Relaxed structures: Cd2MnSbO6

In Cd2MnSbO6, one Cd atom in 8 was replaced by In or Bi. All runs used one cell of 40 atoms, in which the atoms and the lattice relaxed.

Cd2MnSbO6 (C2/m), spin-polarized, not the ground state, relaxed in r2SCAN:
{"group": "C2/m", "cell": {"a": 9.57, "b": 5.425, "c": 5.294, "beta": 121.85}, "sites": [["Cd", "4i", 0.2474, 0.5, 0.2222], ["Mn", "2a", 0, 0, 0], ["O", "4i", 0.2304, 0.5, 0.6116], ["O", "8j", 0.0651, 0.2452, 0.8188], ["Sb", "2d", 0, 0.5, 0.5]]}

Cd2MnSbO6 (C2/m), spin-polarized, not the ground state, relaxed in PBEsol:
{"group": "C2/m", "cell": {"a": 9.523, "b": 5.422, "c": 5.289, "beta": 121.75}, "sites": [["Cd", "4i", 0.2465, 0.5, 0.2212], ["Mn", "2a", 0, 0, 0], ["O", "4i", 0.2331, 0.5, 0.6126], ["O", "8j", 0.0666, 0.2439, 0.8221], ["Sb", "2d", 0, 0.5, 0.5]]}

Cd2MnSbO6 (C2/m), spin-polarized, not the ground state, relaxed in r2SCAN+rVV10:
{"group": "C2/m", "cell": {"a": 9.517, "b": 5.41, "c": 5.29, "beta": 122.09}, "sites": [["Cd", "4i", 0.2474, 0.5, 0.2233], ["Mn", "2a", 0, 0, 0], ["O", "4i", 0.2323, 0.5, 0.6142], ["O", "8j", 0.0649, 0.2454, 0.8186], ["Sb", "2d", 0, 0.5, 0.5]]}

In substituting for Cd in Cd2MnSbO6 (C2/m), 1 in 8, spin-polarized, not the ground state, relaxed in r2SCAN:
40
Lattice="2.8078 5.4722 -4.5109 2.8078 -5.4722 -4.5109 -9.5724 0 0.0552" pbc="T T T"
Cd 2.577 0 -8.016
O -2.552 0 -7.075
Sb -0.567 0 -6.708
O 1.357 0 -6.256
O -3.456 -2.712 -6.218
O -3.456 2.712 -6.218
Cd 1.052 -2.735 -5.505
Cd 1.052 2.735 -5.505
In -3.758 0 -5.403
O -5.631 -4.115 -5.274
O -0.829 -4.091 -5.332
O -0.818 -1.379 -5.294
O -5.551 -1.301 -5.305
O -5.551 1.301 -5.305
O -0.818 1.379 -5.294
O -5.631 4.115 -5.274
O -0.829 4.091 -5.332
Mn -1.978 -2.748 -4.485
Mn 2.8 0 -4.522
Mn -1.978 2.748 -4.485
O 1.672 -4.126 -3.695
O 1.694 -1.356 -3.696
O -3.152 -1.327 -3.733
O -3.152 1.327 -3.733
O 1.694 1.356 -3.696
O 1.672 4.126 -3.695
O -3.165 -4.095 -3.627
O -3.165 4.095 -3.627
Cd -5.022 -2.743 -3.458
Cd -0.213 0 -3.504
Cd -5.022 2.743 -3.458
O -0.49 -2.751 -2.733
O -5.303 0 -2.71
O -0.49 2.751 -2.733
Sb 1.411 -2.729 -2.268
Sb 1.411 2.729 -2.268
Sb -3.39 0 -2.221
O -1.471 0 -1.773
Cd -6.532 0 -0.947
Mn -0.031 0 -0.036

In substituting for Cd in Cd2MnSbO6 (C2/m), 1 in 8, spin-polarized, not the ground state, relaxed in PBEsol:
40
Lattice="2.7924 5.4614 -4.512 2.7924 -5.4614 -4.512 -9.5312 0 0.0484" pbc="T T T"
Cd 2.558 0 -8.017
O -2.55 0 -7.107
Sb -0.565 0 -6.718
O -3.419 -2.696 -6.223
O 1.364 0 -6.247
O -3.419 2.696 -6.223
Cd 1.052 -2.732 -5.498
Cd 1.052 2.732 -5.498
In -3.738 0 -5.417
O -5.604 -4.114 -5.269
O -0.835 -4.071 -5.312
O -0.824 -1.389 -5.283
O -5.533 -1.295 -5.298
O -5.533 1.295 -5.298
O -0.824 1.389 -5.283
O -5.604 4.114 -5.269
O -0.835 4.071 -5.312
Mn -1.972 -2.74 -4.491
Mn 2.781 0 -4.526
Mn -1.972 2.74 -4.491
O -3.141 -4.072 -3.653
O 1.655 -4.124 -3.707
O -3.133 -1.339 -3.749
O 1.677 -1.346 -3.71
O -3.133 1.339 -3.749
O 1.677 1.346 -3.71
O -3.141 4.072 -3.653
O 1.655 4.124 -3.707
Cd -5.01 -2.739 -3.476
Cd -0.221 0 -3.506
Cd -5.01 2.739 -3.476
O -0.52 -2.742 -2.739
O -5.298 0 -2.721
O -0.52 2.742 -2.739
Sb 1.4 -2.723 -2.269
Sb 1.4 2.723 -2.269
Sb -3.378 0 -2.221
O -1.451 0 -1.762
Cd -6.504 0 -0.95
Mn -0.034 0 -0.04

In substituting for Cd in Cd2MnSbO6 (C2/m), 1 in 8, spin-polarized, not the ground state, relaxed in r2SCAN+rVV10:
40
Lattice="2.8071 5.4545 -4.505 2.8071 -5.4545 -4.505 -9.5257 0 0.0829" pbc="T T T"
Cd 2.585 0 -7.995
O -2.527 0 -7.061
Sb -0.544 0 -6.687
O -3.413 -2.7 -6.179
O 1.377 0 -6.231
O -3.413 2.7 -6.179
Cd 1.066 -2.727 -5.495
Cd 1.066 2.727 -5.495
In -3.72 0 -5.382
O -0.811 -4.078 -5.313
O -0.801 -1.374 -5.276
O -5.511 -1.297 -5.274
O -5.511 1.297 -5.274
O -0.801 1.374 -5.276
O -0.811 4.078 -5.313
O -5.588 -4.1 -5.241
O -5.588 4.1 -5.241
Mn -1.954 -2.739 -4.462
Mn 2.799 0 -4.518
Mn -1.954 2.739 -4.462
O 1.675 -4.111 -3.686
O 1.697 -1.352 -3.688
O -3.122 -1.323 -3.711
O -3.122 1.323 -3.711
O 1.697 1.352 -3.688
O 1.675 4.111 -3.686
O -3.136 -4.081 -3.607
O -3.136 4.081 -3.607
Cd -0.204 0 -3.487
Cd -4.991 -2.731 -3.428
Cd -4.991 2.731 -3.428
O -0.49 -2.742 -2.734
O -5.277 0 -2.695
O -0.49 2.742 -2.734
Sb 1.409 -2.72 -2.265
Sb 1.409 2.72 -2.265
Sb -3.365 0 -2.204
O -1.45 0 -1.753
Cd -6.494 0 -0.929
Mn -0.028 0 -0.033

Bi substituting for Cd in Cd2MnSbO6 (C2/m), 1 in 8, spin-polarized, not the ground state, relaxed in r2SCAN:
40
Lattice="2.8376 5.475 -4.5394 2.8376 -5.475 -4.5394 -9.6298 0 0.0833" pbc="T T T"
Cd 2.629 0 -8.042
O -2.374 0 -7.374
Sb -0.495 0 -6.789
O 1.389 0 -6.276
O -3.475 -2.585 -6.249
O -3.475 2.585 -6.249
Cd 1.083 -2.733 -5.515
Bi -3.726 0 -5.527
Cd 1.083 2.733 -5.515
O -5.614 -4.104 -5.311
O -0.808 -4.077 -5.323
O -5.686 -1.356 -5.272
O -0.853 -1.365 -5.348
O -5.686 1.356 -5.272
O -0.853 1.365 -5.348
O -5.614 4.104 -5.311
O -0.808 4.077 -5.323
Mn -1.936 -2.739 -4.466
Mn 2.796 0 -4.521
Mn -1.936 2.739 -4.466
O -3.078 -4.076 -3.67
O 1.668 -4.124 -3.683
O -3.14 -1.376 -3.658
O 1.669 -1.355 -3.699
O -3.14 1.376 -3.658
O 1.669 1.355 -3.699
O -3.078 4.076 -3.67
O 1.668 4.124 -3.683
Cd -5.037 -2.794 -3.46
Cd -0.234 0 -3.511
Cd -5.037 2.794 -3.46
O -0.522 -2.72 -2.742
O -5.313 0 -2.676
O -0.522 2.72 -2.742
Sb 1.394 -2.732 -2.279
Sb 1.394 2.732 -2.279
Sb -3.406 0 -2.186
O -1.486 0 -1.751
Cd -6.584 0 -0.927
Mn -0.035 0 -0.072

Bi substituting for Cd in Cd2MnSbO6 (C2/m), 1 in 8, spin-polarized, not the ground state, relaxed in PBEsol:
40
Lattice="2.8223 5.4655 -4.5374 2.8223 -5.4655 -4.5374 -9.5901 0 0.0755" pbc="T T T"
Cd 2.61 0 -8.048
O -2.389 0 -7.387
Sb -0.495 0 -6.793
O 1.404 0 -6.273
O -3.452 -2.57 -6.248
O -3.452 2.57 -6.248
Cd 1.076 -2.727 -5.511
Bi -3.706 0 -5.529
Cd 1.076 2.727 -5.511
O -5.604 -4.112 -5.299
O -0.8 -4.062 -5.307
O -0.855 -1.367 -5.336
O -5.669 -1.347 -5.258
O -5.669 1.347 -5.258
O -0.855 1.367 -5.336
O -5.604 4.112 -5.299
O -0.8 4.062 -5.307
Mn -1.926 -2.733 -4.46
Mn 2.779 0 -4.522
Mn -1.926 2.733 -4.46
O -3.075 -4.062 -3.691
O 1.669 -4.132 -3.702
O -3.13 -1.385 -3.668
O 1.652 -1.346 -3.713
O 1.652 1.346 -3.713
O -3.13 1.385 -3.668
O -3.075 4.062 -3.691
O 1.669 4.132 -3.702
Cd -5.021 -2.789 -3.466
Cd -0.243 0 -3.523
Cd -5.021 2.789 -3.466
O -0.543 -2.727 -2.749
O -5.316 0 -2.68
O -0.543 2.727 -2.749
Sb 1.384 -2.728 -2.278
Sb 1.384 2.728 -2.278
Sb -3.391 0 -2.187
O -1.451 0 -1.749
Cd -6.553 0 -0.925
Mn -0.036 0 -0.073

Bi substituting for Cd in Cd2MnSbO6 (C2/m), 1 in 8, spin-polarized, not the ground state, relaxed in r2SCAN+rVV10:
40
Lattice="2.8375 5.4595 -4.5355 2.8375 -5.4595 -4.5355 -9.5784 0 0.1152" pbc="T T T"
Cd 2.638 0 -8.023
O -2.345 0 -7.362
Sb -0.471 0 -6.769
O 1.409 0 -6.252
O -3.423 -2.582 -6.207
O -3.423 2.582 -6.207
Cd 1.099 -2.726 -5.505
Bi -3.685 0 -5.504
Cd 1.099 2.726 -5.505
O -5.566 -4.092 -5.276
O -0.788 -4.066 -5.306
O -0.836 -1.361 -5.332
O -0.836 1.361 -5.332
O -5.566 4.092 -5.276
O -0.788 4.066 -5.306
O -5.636 -1.353 -5.238
O -5.636 1.353 -5.238
Mn -1.915 -2.732 -4.452
Mn 2.8 0 -4.512
Mn -1.915 2.732 -4.452
O -3.048 -4.065 -3.65
O 1.675 -4.113 -3.673
O 1.674 -1.353 -3.692
O 1.674 1.353 -3.692
O -3.048 4.065 -3.65
O 1.675 4.113 -3.673
O -3.111 -1.373 -3.635
O -3.111 1.373 -3.635
Cd -0.223 0 -3.495
Cd -5.001 -2.784 -3.428
Cd -5.001 2.784 -3.428
O -0.52 -2.712 -2.74
O -5.286 0 -2.663
O -0.52 2.712 -2.74
Sb 1.394 -2.723 -2.275
Sb 1.394 2.723 -2.275
Sb -3.38 0 -2.17
O -1.463 0 -1.732
Cd -6.543 0 -0.908
Mn -0.029 0 -0.066
